Relaxed structures: Mg2MnSe3

Hydrostatic pressure was applied to Mg2MnSe3. The atoms and the lattice relaxed at each pressure.

Mg2MnSe3 (Imm2), spin-polarized, relaxed in PBEsol (VASP):
{"group": "Imm2", "cell": {"a": 4.18, "b": 12.472, "c": 5.871}, "sites": [["Mg", "4d", 0, 0.3346, 0], ["Mn", "2a", 0, 0, 0.0008], ["Se", "2b", 0, 0.5, 0.2615], ["Se", "4d", 0, 0.1638, 0.2457]]}

Mg2MnSe3 (Imm2), spin-polarized, relaxed in LDA (GPAW):
{"group": "Imm2", "cell": {"a": 4.132, "b": 12.32, "c": 5.799}, "sites": [["Mg", "4d", 0, 0.3348, 0], ["Mn", "2a", 0, 0, 0.0007], ["Se", "2b", 0, 0.5, 0.2632], ["Se", "4d", 0, 0.1633, 0.245]]}

Mg2MnSe3 (Imm2), at 1 GPa, spin-polarized, relaxed in PBEsol (VASP):
{"group": "Imm2", "cell": {"a": 4.156, "b": 12.393, "c": 5.831}, "sites": [["Mg", "4d", 0, 0.3346, 0], ["Mn", "2a", 0, 0, 0.9994], ["Se", "2b", 0, 0.5, 0.7386], ["Se", "4d", 0, 0.1638, 0.7541]]}

Mg2MnSe3 (Imm2), at 2 GPa, spin-polarized, relaxed in PBEsol (VASP):
{"group": "Imm2", "cell": {"a": 4.134, "b": 12.32, "c": 5.793}, "sites": [["Mg", "4d", 0, 0.3346, 0.0001], ["Mn", "2a", 0, 0, 0.9995], ["Se", "2b", 0, 0.5, 0.7386], ["Se", "4d", 0, 0.1639, 0.754]]}

Mg2MnSe3 (Imm2), at 4 GPa, spin-polarized, relaxed in PBEsol (VASP):
{"group": "Imm2", "cell": {"a": 4.096, "b": 12.19, "c": 5.723}, "sites": [["Mg", "4d", 0, 0.3346, 0.9998], ["Mn", "2a", 0, 0, 0.0002], ["Se", "2b", 0, 0.5, 0.2614], ["Se", "4d", 0, 0.164, 0.2463]]}

Mg2MnSe3 (Imm2), at 4 GPa, spin-polarized, relaxed in LDA (GPAW):
{"group": "Imm2", "cell": {"a": 4.056, "b": 12.056, "c": 5.661}, "sites": [["Mg", "4d", 0, 0.3347, 0.9997], ["Mn", "2a", 0, 0, 0.0001], ["Se", "2b", 0, 0.5, 0.2628], ["Se", "4d", 0, 0.1636, 0.2457]]}
